Relaxed structures from a DFT study of H on Se's site in CdSe (P63mc)

They can include metastable forms and reference structures, such as a clean host or a free molecule. Learned potentials proposed many of the starting structures, and made any amorphous part.

A periodic cell (Cd24HSe23, charge +1), relaxed in r2SCAN+rVV10:
48
Lattice="8.6326 0 -7.0431 -4.3163 7.476 -7.0431 4.3163 7.476 7.0431" pbc="T T T"
Cd 4.252 5.026 -10.56
Se 4.3 4.99 -7.927
Se 2.192 8.725 -7.946
Se 6.437 8.725 -7.878
Cd 2.153 6.24 -7.044
Cd 6.43 6.213 -7.004
Cd 8.63 9.948 -7.013
Cd 4.267 10.005 -6.973
Cd 6.488 13.672 -6.972
Se 4.365 2.527 -4.413
Se -2.179 6.187 -4.449
Se 6.492 6.217 -4.376
Se 2.122 6.284 -4.399
Se 0.076 10.019 -4.42
Se 8.633 10 -4.381
Se 4.393 10.042 -4.349
Se 6.528 13.958 -4.35
H 8.059 2.837 -3.901
Cd 0.003 4.932 -3.589
Cd 4.281 5.027 -3.559
Cd 10.687 8.546 -3.594
Cd 6.673 1.572 -3.533
Cd 8.459 4.659 -3.513
Cd 6.512 8.711 -3.488
Cd 2.253 8.774 -3.487
Cd 4.406 12.566 -3.515
Cd -1.645 8.446 -3.338
Se 2.227 1.22 -0.888
Se -0.018 5.033 -0.908
Se 4.324 4.99 -0.905
Se 8.659 4.973 -0.881
Se 10.704 8.656 -0.919
Se -0.015 12.437 -0.856
Se 4.34 12.425 -0.868
Se 2.15 8.689 -0.839
Se 6.462 8.7 -0.847
Cd -0.03 2.461 -0.739
Cd 2.168 13.662 -0.063
Cd 4.37 2.518 -0.033
Cd 2.185 6.19 0.033
Cd 6.492 6.2 -0.003
Cd 4.309 9.939 0.044
Cd 8.597 9.99 -0.008
Se 6.475 6.186 2.646
Se 1.995 6.014 2.662
Se 4.293 9.855 2.718
Cd 6.568 8.676 3.472
Cd 4.275 5.033 3.553

A periodic cell (Cd24HSe23, charge -1), relaxed in r2SCAN+rVV10:
48
Lattice="8.6326 0 -7.0431 -4.3163 7.476 -7.0431 4.3163 7.476 7.0431" pbc="T T T"
Cd 6.003 8.777 -11.1
Se 6.437 8.725 -8.267
Se 2.267 8.715 -8.069
Se 4.36 4.96 -7.967
Cd 6.566 6.265 -7.22
Cd 2.217 6.25 -7.08
Cd 0.115 9.944 -7.118
Cd 4.392 9.921 -7.062
Cd 8.545 9.902 -7.15
Cd 4.405 2.48 -7.022
Cd 6.544 13.77 -7.006
Cd 8.82 2.065 -6.372
Se 6.409 6.388 -4.535
Se -0.121 9.911 -4.459
Se 8.663 9.935 -4.462
Se 4.505 2.46 -4.38
Se -2.038 6.14 -4.377
Se 2.117 6.21 -4.407
Se 4.267 10.045 -4.409
Se 6.582 13.923 -4.354
Cd 7.067 1.631 -3.725
H 7.732 3.413 -3.576
Cd 4.344 4.996 -3.614
Cd 2.082 8.732 -3.553
Cd 8.663 12.457 -3.598
Cd 4.418 12.578 -3.594
Cd 2.29 1.236 -3.538
Cd 6.446 8.82 -3.524
Cd -0.041 12.39 -3.53
Cd 8.427 5.068 -3.42
Cd 0.056 4.858 -3.338
Se 2.246 1.194 -0.898
Se 4.323 4.99 -0.931
Se 2.144 8.659 -0.884
Se 6.535 8.719 -0.875
Se 0.039 12.445 -0.871
Se 4.403 12.408 -0.932
Se 8.696 5.019 -0.773
Se 10.959 8.791 -0.827
Se 0.01 4.676 -0.676
Cd 2.094 6.139 0.003
Cd 6.471 6.215 0.009
Cd 4.325 9.924 -0.019
Cd 2.262 13.64 0.006
Se 4.385 9.89 2.635
Se 2.058 6.146 2.688
Se 6.451 6.204 2.658
Cd 2.196 8.677 3.55

A periodic cell (Cd24HSe23, charge +1), relaxed in r2SCAN+rVV10:
48
Lattice="8.6326 0 -7.0431 -4.3163 7.476 -7.0431 4.3163 7.476 7.0431" pbc="T T T"
Cd 4.299 4.965 -10.514
Se 2.158 8.705 -8.174
Se 4.303 4.979 -7.884
Se 6.465 8.731 -7.927
Cd -2.135 6.238 -7.072
Cd 6.499 6.206 -7.101
Cd 2.142 6.27 -7.087
Cd 4.216 9.897 -7.102
Cd 8.636 9.966 -6.997
Cd 6.46 13.671 -7.025
Cd 8.441 2.37 -6.728
H 8.072 2.177 -4.841
Se 0.074 10.019 -4.505
Se 4.311 10.032 -4.469
Se 4.306 2.482 -4.376
Se -2.137 6.136 -4.399
Se 2.109 6.255 -4.421
Se 6.401 6.262 -4.445
Se 8.648 9.95 -4.366
Se 6.512 13.737 -4.396
Cd 6.645 1.368 -3.836
Cd 4.256 4.986 -3.534
Cd 2.216 8.744 -3.532
Cd 6.429 8.773 -3.55
Cd 0.038 12.455 -3.458
Cd 4.328 12.516 -3.531
Cd 2.159 1.244 -3.395
Cd 0.037 4.897 -3.448
Cd -1.633 8.449 -3.399
Cd 8.613 5.562 -3.339
Se 4.297 4.978 -0.892
Se 2.118 8.691 -0.891
Se 6.423 8.709 -0.91
Se 10.702 8.682 -0.878
Se 4.316 12.448 -0.891
Se -0.019 4.818 -0.777
Se 8.588 4.96 -0.836
Se 0.001 12.448 -0.839
Se 2.034 1.295 -0.735
Cd 4.339 2.45 -0.142
Cd 2.112 6.187 -0.045
Cd 6.418 6.248 0.03
Cd 4.276 9.953 -0.016
Cd 8.551 9.954 0.018
Se 2.216 6.222 2.617
Se 4.363 9.936 2.629
Se 6.468 6.263 2.671
Cd 2.212 8.738 3.524

A periodic cell (Cd24HSe23, charge -1), relaxed in r2SCAN+rVV10:
48
Lattice="8.6326 0 -7.0431 -4.3163 7.476 -7.0431 4.3163 7.476 7.0431" pbc="T T T"
H 5.051 9.173 -12.148
Se 6.379 8.73 -8.127
Se 4.275 4.97 -7.94
Se 2.201 8.716 -7.922
Cd 6.432 6.26 -7.088
Cd 8.52 9.936 -7.087
Cd 0.065 9.981 -7.056
Cd 4.327 2.498 -6.993
Cd 2.142 6.244 -7.008
Cd 4.306 9.997 -6.973
Cd 6.435 13.751 -6.87
Cd 8.776 2.277 -6.788
Se 4.315 2.524 -4.36
Se 6.433 6.314 -4.436
Se -0.055 10.004 -4.39
Se 8.594 9.98 -4.41
Se -2.131 6.106 -4.349
Se 2.035 6.253 -4.344
Se 4.278 10.083 -4.32
Se 6.52 14.117 -4.255
Cd -2.299 8.7 -3.81
Cd 4.271 5.057 -3.579
Cd 8.503 12.515 -3.571
Cd 6.884 2.057 -3.495
Cd 8.26 4.446 -3.527
Cd 10.688 8.582 -3.477
Cd 2.113 8.765 -3.479
Cd 6.425 8.762 -3.487
Cd 4.424 12.643 -3.536
Cd -0.006 4.835 -3.36
Se 2.262 1.171 -0.915
Se 4.269 5.009 -0.888
Se 4.335 12.412 -0.875
Se 8.668 5.01 -0.835
Se 2.097 8.667 -0.817
Se 6.48 8.698 -0.832
Se 10.851 8.755 -0.803
Se -0.052 12.479 -0.808
Se -0.035 4.801 -0.695
Cd 6.473 6.175 0.023
Cd 4.289 9.922 0.023
Cd 2.181 13.642 0.037
Cd 2.099 6.168 0.13
Se 6.412 6.182 2.682
Se 4.246 9.852 2.685
Se 1.872 6.04 2.771
Cd 6.494 8.696 3.481
Cd 4.18 5.027 3.572

A periodic cell (Cd48HSe47, charge +1), relaxed in r2SCAN+rVV10:
96
Lattice="0 0 14.0861 12.9489 7.476 0 0 14.9521 0" pbc="T T T"
Cd 8.589 10.021 0.016
Cd 10.724 13.712 0.016
Cd 2.212 6.211 0.068
Cd 10.833 21.144 0.059
Se 4.346 2.55 2.608
Se 6.475 6.215 2.617
Se 4.304 9.871 2.632
Se 0.017 9.98 2.616
Se 8.684 9.989 2.648
Se 10.797 13.648 2.648
Se 2.127 13.661 2.615
Se 6.405 13.748 2.63
Se 8.721 17.509 2.633
Se 2.003 6.057 2.694
Se 10.873 6.454 2.687
H 12.463 10.247 3.039
Cd 8.712 5.09 3.483
Cd 2.11 8.616 3.489
Cd 6.526 8.703 3.499
Cd 11.025 9.032 3.48
Cd 12.796 12.1 3.482
Cd 4.295 12.366 3.484
Cd 8.558 12.499 3.476
Cd 10.843 16.159 3.498
Cd 6.554 16.271 3.471
Cd 4.293 5.046 3.551
Cd 12.891 19.928 3.557
Cd 2.633 15.933 3.723
Se 0.003 4.931 6.123
Se 2.161 8.703 6.131
Se 6.487 8.723 6.14
Se 10.834 8.741 6.122
Se 4.315 12.456 6.13
Se 8.629 12.463 6.124
Se 6.478 16.201 6.122
Se 10.8 16.188 6.14
Se 8.652 19.942 6.127
Se 2.129 1.268 6.237
Se 4.342 4.983 6.181
Se 0.015 12.441 6.186
Cd 2.154 6.213 6.991
Cd 6.51 6.241 7.034
Cd 10.799 6.238 7
Cd 0.008 9.935 7.04
Cd 4.318 9.958 7.005
Cd 8.652 9.97 6.983
Cd 6.479 13.707 7.001
Cd 10.801 13.689 6.981
Cd 8.642 17.446 7.005
Cd 2.174 13.687 7.059
Cd 4.349 17.445 7.059
Cd 12.885 9.998 7.176
Se 2.165 6.221 9.643
Se 8.64 9.972 9.635
Se 6.467 13.705 9.648
Se 10.789 13.699 9.634
Se 6.501 6.22 9.679
Se 10.798 6.241 9.651
Se 0.018 9.947 9.684
Se 4.321 9.94 9.653
Se 2.171 13.675 9.698
Se 4.345 17.44 9.698
Se 8.651 17.455 9.653
Se 0.023 2.492 9.811
Cd 4.324 4.997 10.527
Cd 6.491 8.718 10.523
Cd 4.341 12.418 10.539
Cd 8.629 12.461 10.505
Cd 6.518 16.187 10.539
Cd 10.792 16.186 10.525
Cd 12.931 19.921 10.527
Cd -0.001 5.055 10.558
Cd 2.174 8.697 10.562
Cd 10.75 8.711 10.557
Cd 2.226 16.151 10.559
Cd 8.662 19.936 10.566
Se 4.337 5.005 13.181
Se 2.168 8.678 13.211
Se 6.49 8.728 13.175
Se 10.725 8.69 13.226
Se 4.33 12.429 13.188
Se 8.611 12.471 13.158
Se 12.946 12.534 13.225
Se 2.215 16.161 13.237
Se 6.506 16.196 13.189
Se 10.793 16.177 13.176
Se 8.673 19.945 13.214
Se 12.944 19.906 13.181
Cd 12.94 9.973 13.432
Cd 4.374 2.525 14.032
Cd 2.16 13.634 14.04
Cd 6.507 6.245 14.057
Cd 0.004 9.931 14.054
Cd 4.323 9.937 14.072
Cd 6.463 13.707 14.074
Cd 8.659 17.447 14.074

A periodic cell (Cd48HSe47, charge -1), relaxed in r2SCAN+rVV10:
96
Lattice="0 0 14.0861 12.9489 7.476 0 0 14.9521 0" pbc="T T T"
Cd 2.074 6.141 0.02
Cd 10.815 6.267 0.016
Cd 8.701 9.964 0.018
Cd 4.325 17.428 0.006
Cd 0.148 2.111 0.681
Se 4.146 2.447 2.642
Se 6.423 6.236 2.631
Se 4.342 9.921 2.643
Se 0.002 9.984 2.643
Se 2.189 13.688 2.606
Se 6.48 13.721 2.611
Se 10.694 13.884 2.592
Se 8.559 17.563 2.64
Se 2.01 6.128 2.69
Se 10.847 6.447 2.66
Se 8.782 9.941 2.655
Cd 1.614 1.369 3.002
Cd 11.349 9.111 3.296
Cd 12.938 19.983 3.449
Cd 4.255 4.947 3.489
Cd 8.686 5.139 3.475
Cd 2.152 8.662 3.494
Cd 6.573 8.739 3.491
Cd 4.333 12.443 3.487
Cd 8.656 12.453 3.463
Cd 6.387 16.237 3.467
Cd 10.723 16.335 3.533
H 11.919 10.898 3.553
Cd 12.707 12.549 3.665
Se 2.063 1.312 5.814
Se 10.865 8.743 5.994
Se 8.67 5.026 6.136
Se 0.007 12.461 6.117
Se 4.321 12.49 6.14
Se 8.675 12.479 6.138
Se 6.452 16.224 6.126
Se 4.325 5.012 6.151
Se 2.187 8.735 6.156
Se 6.521 8.752 6.153
Se 10.787 16.215 6.185
Se 0.038 5.052 6.298
Cd 4.198 2.465 6.891
Cd 2.142 13.835 6.873
Cd 0.016 2.493 7.018
Cd 6.499 6.245 7.015
Cd 10.836 6.305 6.992
Cd 0.021 9.984 7.028
Cd 4.346 9.995 7.019
Cd 8.74 9.963 6.979
Cd 6.503 13.72 6.989
Cd 8.612 17.482 7.003
Cd 2.209 6.271 7.124
Cd 10.799 13.726 7.12
Se 4.304 2.484 9.572
Se 2.179 13.713 9.555
Se 6.502 13.706 9.648
Se 0.042 2.479 9.66
Se 6.478 6.218 9.672
Se 10.808 6.267 9.656
Se 4.335 9.944 9.674
Se 8.704 9.943 9.651
Se 0.031 9.971 9.681
Se 8.641 17.454 9.661
Se 2.133 6.203 9.776
Se 10.852 13.679 9.773
Cd 6.526 8.724 10.532
Cd 8.645 12.438 10.546
Cd 0.029 12.489 10.513
Cd 4.318 12.465 10.493
Cd 6.456 16.212 10.511
Cd 10.801 16.209 10.545
Cd 8.662 19.951 10.548
Cd 4.324 4.948 10.562
Cd 2.176 8.712 10.601
Cd 10.865 8.736 10.643
Cd 2.188 16.167 10.55
Cd 0.021 4.889 10.761
Se 4.354 12.409 13.147
Se 4.31 4.981 13.214
Se 6.539 8.72 13.187
Se 0.015 12.471 13.168
Se 8.656 12.455 13.194
Se 2.187 16.166 13.173
Se 6.496 16.211 13.168
Se 10.826 16.175 13.196
Se 8.671 19.94 13.202
Se 2.166 8.663 13.253
Se 10.931 8.778 13.29
Se 0.003 4.668 13.417
Cd 6.488 13.708 14.044
Cd 10.878 13.654 14.037
Cd 6.486 6.221 14.064
Cd 4.354 9.926 14.075
Cd 0.018 9.989 14.075
Cd 2.216 13.674 14.054
Cd 8.667 17.434 14.076

A periodic cell (Cd48HSe47, charge +1), relaxed in r2SCAN+rVV10:
96
Lattice="0 0 14.0861 12.9489 7.476 0 0 14.9521 0" pbc="T T T"
Cd 6.48 13.687 0.023
Cd 12.934 17.456 0.027
Cd 12.773 9.87 0.387
H 12.48 9.696 2.287
Se 4.34 2.542 2.634
Se 2.216 6.221 2.627
Se 6.473 6.229 2.63
Se 10.833 6.282 2.62
Se 4.395 9.954 2.641
Se 8.705 9.982 2.627
Se 2.12 13.646 2.597
Se 10.725 13.704 2.607
Se 8.662 17.508 2.643
Se 0.031 9.944 2.674
Se 6.471 13.741 2.67
Cd 11.03 8.857 3.226
Cd 8.658 5.064 3.52
Cd 2.233 8.736 3.523
Cd 6.567 8.705 3.521
Cd 4.319 12.44 3.501
Cd 10.781 16.209 3.513
Cd 6.529 16.25 3.529
Cd 4.356 5.005 3.62
Cd 8.586 12.442 3.566
Cd 12.905 19.905 3.565
Cd 12.936 12.991 3.695
Cd 2.621 15.907 3.701
Se 10.839 8.75 5.912
Se 2.152 1.255 6.218
Se 0.013 4.973 6.215
Se 4.319 4.985 6.238
Se 8.649 4.995 6.154
Se 2.167 8.709 6.169
Se 6.496 8.734 6.155
Se 0.01 12.464 6.191
Se 4.305 12.466 6.152
Se 8.645 12.466 6.192
Se 6.467 16.205 6.175
Se 10.796 16.18 6.159
Cd 6.504 6.25 7.04
Cd 10.798 6.303 6.962
Cd 8.702 9.939 6.963
Cd 0.001 9.957 7.043
Cd 4.325 9.973 7.035
Cd 6.464 13.701 7.041
Cd 8.643 17.446 7.029
Cd 2.17 6.248 7.123
Cd 12.881 9.929 7.053
Cd 2.17 13.696 7.099
Cd 10.791 13.713 7.102
Cd 4.336 17.442 7.124
Se 10.787 6.264 9.621
Se 8.661 9.948 9.623
Se 6.467 6.225 9.681
Se 4.312 9.958 9.678
Se 12.929 9.955 9.684
Se 2.158 13.732 9.742
Se 6.469 13.702 9.681
Se 10.81 13.69 9.744
Se 8.624 17.44 9.675
Se 12.947 17.437 9.684
Se 2.124 6.207 9.764
Se 4.278 17.421 9.762
Cd 8.649 4.996 10.514
Cd 6.498 8.728 10.518
Cd 8.616 12.43 10.535
Cd 12.918 19.937 10.527
Cd 4.324 4.984 10.584
Cd 2.154 8.724 10.585
Cd 10.782 8.717 10.611
Cd 4.32 12.447 10.563
Cd 6.476 16.191 10.574
Cd 10.783 16.207 10.568
Cd 2.098 1.259 10.687
Cd 12.93 12.402 10.676
Se 4.307 4.973 13.234
Se 2.127 8.702 13.235
Se 6.45 8.708 13.173
Se 10.743 8.691 13.246
Se 4.321 12.443 13.217
Se 8.62 12.453 13.186
Se 6.44 16.178 13.228
Se 10.778 16.206 13.222
Se 8.606 19.912 13.17
Se 12.938 19.923 13.179
Se 12.923 12.302 13.35
Se 2.011 1.307 13.357
Cd 4.275 2.472 14.047
Cd 2.122 6.197 14.039
Cd 2.159 13.711 14.004
Cd 10.795 13.703 14.015
Cd 6.474 6.226 14.066
Cd 4.3 9.94 14.082
Cd 8.574 9.968 14.071
Cd 8.598 17.433 14.08
Cd 10.761 21.122 14.061

A periodic cell (Cd24HSe23, charge +1), relaxed in r2SCAN+rVV10:
48
Lattice="8.6326 0 -7.0431 -4.3163 7.476 -7.0431 4.3163 7.476 7.0431" pbc="T T T"
H 4.287 9.477 -10.978
Cd 2.522 8.839 -10.597
Cd 6.091 8.81 -10.603
Se 4.247 4.97 -7.959
Se 2.128 8.742 -7.959
Se 6.384 8.746 -7.967
Cd 6.373 6.25 -7.12
Cd 2.113 6.253 -7.068
Cd 8.559 9.945 -7.068
Cd 4.273 2.517 -7.016
Cd 6.457 13.656 -7.028
Cd 4.253 9.888 -6.929
Se 6.412 6.282 -4.452
Se 4.533 2.474 -4.388
Se -2.229 6.306 -4.397
Se 2.155 6.281 -4.418
Se -0.237 9.943 -4.385
Se 8.575 9.937 -4.421
Se 6.501 13.805 -4.398
Se 4.207 10.046 -4.32
Cd 2.303 1.266 -3.579
Cd 4.279 4.971 -3.551
Cd -0.031 5.088 -3.568
Cd 8.606 12.431 -3.574
Cd 2.001 8.773 -3.518
Cd 6.375 8.775 -3.498
Cd 0.049 12.424 -3.525
Cd 4.351 12.565 -3.491
Cd 8.614 5.485 -3.375
Se 2.2 1.208 -0.91
Se 8.61 4.921 -0.861
Se -0.053 5.029 -0.891
Se 4.303 4.985 -0.907
Se 2.113 8.741 -0.868
Se 6.446 8.722 -0.852
Se 10.678 8.66 -0.944
Se -0.03 12.44 -0.891
Se 4.282 12.451 -0.852
Cd -0.043 2.453 -0.747
Cd 2.153 6.236 -0.068
Cd 4.313 2.523 0.021
Cd 6.459 6.218 -0.014
Cd 4.284 9.96 0.038
Cd 2.111 13.666 0.012
Se 2.205 6.205 2.586
Se 6.475 6.242 2.628
Se 4.369 10 2.706
Cd 2.146 8.721 3.421

A periodic cell (Cd48HSe47, charge +1), relaxed in r2SCAN+rVV10:
96
Lattice="0 0 14.0861 12.9489 7.476 0 0 14.9521 0" pbc="T T T"
Cd 0.007 9.958 0
Cd 2.14 13.648 0.02
Cd 10.821 21.123 0.025
Cd 4.341 2.551 0.068
Cd 8.626 10.024 0.065
Se 2.224 6.253 2.62
Se 6.463 6.253 2.62
Se 0.017 9.91 2.639
Se 4.427 10.028 2.642
Se 6.489 13.733 2.62
Se 10.734 13.715 2.613
Se 8.554 17.484 2.64
Se 4.09 2.459 2.696
Se 10.834 6.268 2.656
Se 8.875 9.936 2.695
Se 2.119 13.764 2.653
H 0.014 1.92 3.078
Cd 1.776 1.311 3.499
Cd 4.36 4.949 3.545
Cd 8.64 5.045 3.499
Cd 6.617 8.749 3.488
Cd 2.273 8.778 3.49
Cd 11.181 8.766 3.499
Cd 0.009 12.399 3.479
Cd 8.589 12.424 3.549
Cd 4.306 12.538 3.506
Cd 6.358 16.229 3.492
Cd 10.717 16.24 3.481
Cd 0.007 5.555 3.727
Se 2.135 1.281 6.135
Se 8.643 4.994 6.139
Se 2.166 8.727 6.132
Se 6.497 8.735 6.128
Se 10.836 8.748 6.135
Se 0.007 12.46 6.124
Se 4.319 12.468 6.146
Se 6.472 16.213 6.133
Se 10.795 16.206 6.13
Se 0.008 4.949 6.238
Se 4.337 5.011 6.177
Se 8.628 12.485 6.179
Cd 4.323 2.508 7.004
Cd 10.804 6.24 6.985
Cd 6.51 6.255 7.033
Cd 0.003 9.977 7.015
Cd 4.328 9.969 7.011
Cd 8.65 9.977 6.994
Cd 2.156 13.721 6.983
Cd 6.458 13.731 7.039
Cd 8.634 17.451 7.015
Cd 2.184 6.253 7.052
Cd 10.782 13.736 7.053
Cd 0.011 2.429 7.166
Se 4.328 2.502 9.649
Se 8.644 9.988 9.645
Se 2.166 13.708 9.634
Se 10.801 21.184 9.637
Se 2.196 6.258 9.691
Se 6.499 6.257 9.678
Se 0.02 9.971 9.658
Se 4.352 9.983 9.659
Se 6.48 13.74 9.683
Se 10.789 13.743 9.691
Se 8.626 17.462 9.661
Se 0.002 2.508 9.811
Cd 4.354 4.983 10.527
Cd 8.648 4.998 10.543
Cd 0.016 5.063 10.548
Cd 0.009 12.469 10.513
Cd 4.324 12.473 10.529
Cd 8.628 12.471 10.532
Cd 2.21 16.173 10.543
Cd 10.792 16.248 10.538
Cd 6.504 8.747 10.561
Cd 10.736 8.692 10.557
Cd 2.194 8.762 10.55
Cd 6.477 16.226 10.572
Se 4.357 4.997 13.186
Se 8.652 4.994 13.189
Se 0.011 5.058 13.231
Se 10.734 8.685 13.228
Se 2.184 8.751 13.199
Se 6.512 8.754 13.211
Se 0.004 12.439 13.166
Se 4.306 12.468 13.179
Se 8.608 12.474 13.185
Se 2.237 16.158 13.217
Se 6.453 16.229 13.219
Se 10.783 16.23 13.193
Cd 0.016 2.483 13.384
Cd 2.228 6.264 14.045
Cd 10.742 13.744 14.037
Cd 6.512 6.258 14.06
Cd 4.344 9.986 14.081
Cd 6.446 13.728 14.059
Cd 8.622 17.46 14.084

A periodic cell (Cd24HSe23, charge +1), relaxed in r2SCAN+rVV10:
48
Lattice="8.6326 0 -7.0431 -4.3163 7.476 -7.0431 4.3163 7.476 7.0431" pbc="T T T"
Cd 2.472 8.916 -10.489
Cd 6.241 8.868 -10.479
Se 4.289 4.981 -7.929
Se 6.389 8.729 -7.861
Se 2.193 8.768 -7.869
Cd 4.321 2.513 -7.025
Cd 6.415 6.213 -7.007
Cd 2.156 6.254 -7.036
Cd 8.595 9.948 -7.041
Cd 6.502 13.671 -6.998
Cd 4.298 9.981 -6.83
Se 4.527 2.501 -4.386
Se 6.594 6.125 -4.362
Se 2.167 6.27 -4.389
Se -2.243 6.385 -4.379
Se -0.15 9.966 -4.36
Se 8.596 9.96 -4.395
Se 6.539 13.888 -4.353
Se 4.306 9.992 -4.218
H 8.593 2.518 -3.708
Cd 2.312 1.251 -3.603
Cd -0.052 5.082 -3.595
Cd 10.71 8.584 -3.617
Cd 8.625 4.634 -3.456
Cd 4.331 5.011 -3.55
Cd 6.483 8.648 -3.466
Cd 2.065 8.754 -3.461
Cd 0.032 12.477 -3.522
Cd 4.4 12.545 -3.459
Cd 8.621 12.457 -3.537
Se 2.246 1.217 -0.922
Cd -0.004 2.472 -0.852
Se 4.326 4.995 -0.897
Se -0.029 5.05 -0.914
Se 10.721 8.655 -0.937
Se 0 12.439 -0.875
Se 8.66 4.93 -0.833
Se 2.142 8.71 -0.811
Se 6.477 8.72 -0.815
Se 4.31 12.463 -0.812
Cd 4.333 2.54 0.034
Cd 2.175 6.2 0.013
Cd 6.493 6.21 -0.01
Cd 2.128 13.691 0.023
Cd 4.31 9.961 0.064
Se 6.514 6.215 2.642
Se 2.07 6.039 2.654
Se 4.321 9.95 2.751

A periodic cell (Cd24HSe23, charge -1), relaxed in r2SCAN+rVV10:
48
Lattice="8.6326 0 -7.0431 -4.3163 7.476 -7.0431 4.3163 7.476 7.0431" pbc="T T T"
H 5.057 9.251 -12.132
Se 6.374 8.752 -8.154
Se 4.275 4.974 -7.961
Se 2.192 8.726 -7.954
Cd 2.127 6.24 -7.059
Cd 6.421 6.285 -7.115
Cd 8.519 9.943 -7.103
Cd 4.335 2.501 -7.016
Cd 4.296 10.007 -7.003
Cd 6.432 13.755 -6.859
Cd 8.766 2.308 -6.784
Se 6.405 6.346 -4.464
Se 4.311 2.531 -4.382
Se -2.155 6.13 -4.373
Se 2.016 6.265 -4.387
Se -0.057 10.016 -4.41
Se 8.596 9.99 -4.427
Se 4.265 10.087 -4.35
Se 6.501 14.118 -4.257
Cd -2.306 8.722 -3.835
Cd 8.293 4.55 -3.552
Cd 4.247 5.069 -3.616
Cd 8.481 12.526 -3.592
Cd 4.416 12.643 -3.578
Cd 6.878 2.202 -3.471
Cd 10.694 8.611 -3.484
Cd 2.108 8.768 -3.503
Cd 6.42 8.79 -3.505
Cd -0.027 4.859 -3.392
Se 2.243 1.189 -0.928
Se 4.266 5.012 -0.921
Se 6.477 8.711 -0.85
Se 4.312 12.418 -0.909
Se 8.664 5.031 -0.843
Se 2.094 8.676 -0.843
Se 10.859 8.758 -0.813
Se -0.064 12.485 -0.824
Se -0.05 4.819 -0.723
Cd 4.37 2.508 -0.03
Cd 6.461 6.188 0.005
Cd 4.285 9.935 0.001
Cd 2.168 13.656 0.011
Cd 2.098 6.172 0.086
Se 1.884 6.073 2.735
Se 6.398 6.196 2.662
Se 4.247 9.871 2.662
Cd 6.488 8.707 3.47
Cd 4.174 5.036 3.561

A periodic cell (Cd24HSe23, charge -1), relaxed in r2SCAN+rVV10:
48
Lattice="8.6326 0 -7.0431 -4.3163 7.476 -7.0431 4.3163 7.476 7.0431" pbc="T T T"
Cd 5.749 8.609 -10.757
Cd 2.846 8.617 -10.735
Se 6.428 8.719 -8.075
Se 2.171 8.706 -8.044
Se 4.33 4.917 -7.926
Cd 2.202 6.243 -7.059
Cd 6.512 6.234 -7.127
Cd 4.306 9.929 -7.055
Cd 8.582 9.913 -7.068
Cd -2.155 6.223 -7.006
Cd 0.01 9.898 -7.021
Cd 4.356 2.46 -6.889
Cd 8.66 2.392 -6.192
H 8.589 3.779 -4.866
Se -2.107 6.095 -4.361
Se 2.204 6.196 -4.395
Se 6.37 6.332 -4.448
Se -0.311 9.829 -4.375
Se 8.677 9.818 -4.39
Se 4.195 9.977 -4.401
Se 6.48 13.58 -4.444
Se 4.615 2.334 -4.25
Cd 8.63 5.16 -3.714
Cd 1.972 8.717 -3.567
Cd -0.005 12.328 -3.569
Cd 8.647 12.326 -3.563
Cd 4.358 4.875 -3.512
Cd 6.395 8.785 -3.489
Cd 4.292 12.464 -3.501
Cd 2.297 1.241 -3.397
Cd 0.082 4.951 -3.402
Se 8.632 4.944 -1.034
Se 2.146 8.703 -0.901
Se 0.017 12.42 -0.897
Se 4.331 12.449 -0.853
Se 0.008 4.819 -0.778
Se 4.307 4.95 -0.845
Se 6.507 8.727 -0.833
Se 2.031 1.292 -0.719
Se 10.938 8.792 -0.666
Cd 10.774 6.203 -0.066
Cd 2.103 6.202 0.015
Cd 6.504 6.191 -0.022
Cd 4.302 9.941 0.03
Se 6.457 6.23 2.653
Se 2.268 6.359 2.682
Se 4.455 9.946 2.68
Cd 2.301 8.81 3.71

A periodic cell (Cd24HSe23, charge +1), relaxed in HSE06:
48
Lattice="8.6326 0 -7.0431 -4.3163 7.476 -7.0431 4.3163 7.476 7.0431" pbc="T T T"
Cd 4.264 5.022 -10.556
Se 4.296 4.989 -7.922
Se 2.189 8.733 -7.939
Se 6.447 8.718 -7.884
Cd 2.151 6.242 -7.043
Cd 6.43 6.21 -7.009
Cd 8.63 9.947 -7.016
Cd 4.273 9.998 -6.97
Cd 6.489 13.673 -6.983
Se 4.361 2.537 -4.412
Se -2.17 6.193 -4.442
Se 6.482 6.215 -4.382
Se 2.12 6.285 -4.401
Se 0.074 10.008 -4.42
Se 8.631 9.996 -4.383
Se 6.532 13.937 -4.356
Se 4.389 10.038 -4.348
H 8.078 2.821 -3.92
Cd 0.003 4.932 -3.591
Cd 4.274 5.033 -3.556
Cd 10.693 8.559 -3.588
Cd 6.657 1.559 -3.529
Cd 8.467 4.683 -3.511
Cd 6.511 8.708 -3.487
Cd 2.25 8.774 -3.485
Cd 4.401 12.562 -3.507
Cd -1.649 8.449 -3.342
Se 2.217 1.22 -0.892
Se -0.023 5.024 -0.916
Se 4.321 4.987 -0.902
Se 8.651 4.967 -0.872
Se 10.712 8.663 -0.918
Se -0.011 12.438 -0.859
Se 4.335 12.428 -0.859
Se 2.147 8.688 -0.839
Se 6.462 8.704 -0.845
Cd -0.028 2.463 -0.733
Cd 2.165 13.666 -0.058
Cd 4.361 2.515 -0.034
Cd 2.179 6.185 0.023
Cd 6.486 6.205 -0.003
Cd 4.305 9.938 0.043
Cd 8.599 9.989 -0.007
Se 6.478 6.195 2.649
Se 2.013 6.029 2.657
Se 4.298 9.862 2.715
Cd 6.569 8.684 3.473
Cd 4.284 5.024 3.55
